Sr2AuIn (Amm2)

This crystal was built from Sr2AuAl (Amm2) by replacing Al by In.

Method
Structure relaxed by r2SCAN in our DFT code. Relaxed separately: the hybrid HSE06 (our DFT code), PBEsol (our DFT code) and the machine-learned potential MACE-MPA-0.

Computing times, on virtual CPUs of a shared AMD EPYC server
Method | k-points | One run
r2SCAN (our DFT code) | 8×8×8 | 86 s on 1 CPU
PBEsol (our DFT code) | 8×8×8 | 50 s on 1 CPU
r2SCAN+SOC (our DFT code) | 8×8×8 | 2 min on 2 CPUs
mBEEF (VASP) | 8×8×8 | not given
HSE06 (our DFT code) | 7×7×7 | 68 s on 4 CPUs
MACE-MPA-0 | n/a | under 1 s on 1 CPU
One run is the wall time to compute the 4-atom cell from scratch, at fixed geometry with those k-points, plus any analysis of its bands, orbitals and charges, which differs between methods.

HSE06 tends to make a metal's bands too wide and its moments too large, so a GGA is often nearer to measurement. The density of states is a broadened average over interpolated bands, and can be 20% or more from the value at the Fermi level itself.

Structure
Orthorhombic, Amm2 (No. 38), with a = 4.880 Å, b = 4.500 Å, c = 11.921 Å
In 2b (1/2, 0, 0.5821)
Sr 2a (0, 0, 0.0038), 2b (1/2, 0, 0.2907)
Au 2a (0, 0, 0.7126)

Properties
Property | Method and value
Formation energy (eV/atom) | r2SCAN gives −0.620, HSE06 gives −0.535, PBEsol gives −0.534, MACE-MPA-0 gives −0.561
Volume per atom (Å³) | r2SCAN gives 32.73, HSE06 gives 33.30, PBEsol gives 31.43, MACE-MPA-0 gives 33.08
Bulk modulus (GPa) | r2SCAN gives 33, HSE06 gives 30, PBEsol gives 33, MACE-MPA-0 gives 27
Density of states at E_F (states/eV per atom) | r2SCAN gives 0.78, HSE06 gives 0.68, PBEsol gives 0.79
Shear modulus (GPa) | r2SCAN gives 12, HSE06 gives 13, PBEsol gives 12, MACE-MPA-0 gives 13
Debye temperature from elasticity (K) | r2SCAN gives 147, HSE06 gives 150, PBEsol gives 147, MACE-MPA-0 gives 151
Highest phonon at Γ (cm⁻¹) | HSE06 gives 134, PBEsol gives 139, MACE-MPA-0 gives 124

It has no band gap in r2SCAN. It has none in HSE06 either.

Stability
At 0 K, PBEsol finds no imaginary vibration at the zone centre, though MACE-MPA-0 finds a vibration that is very soft or unstable.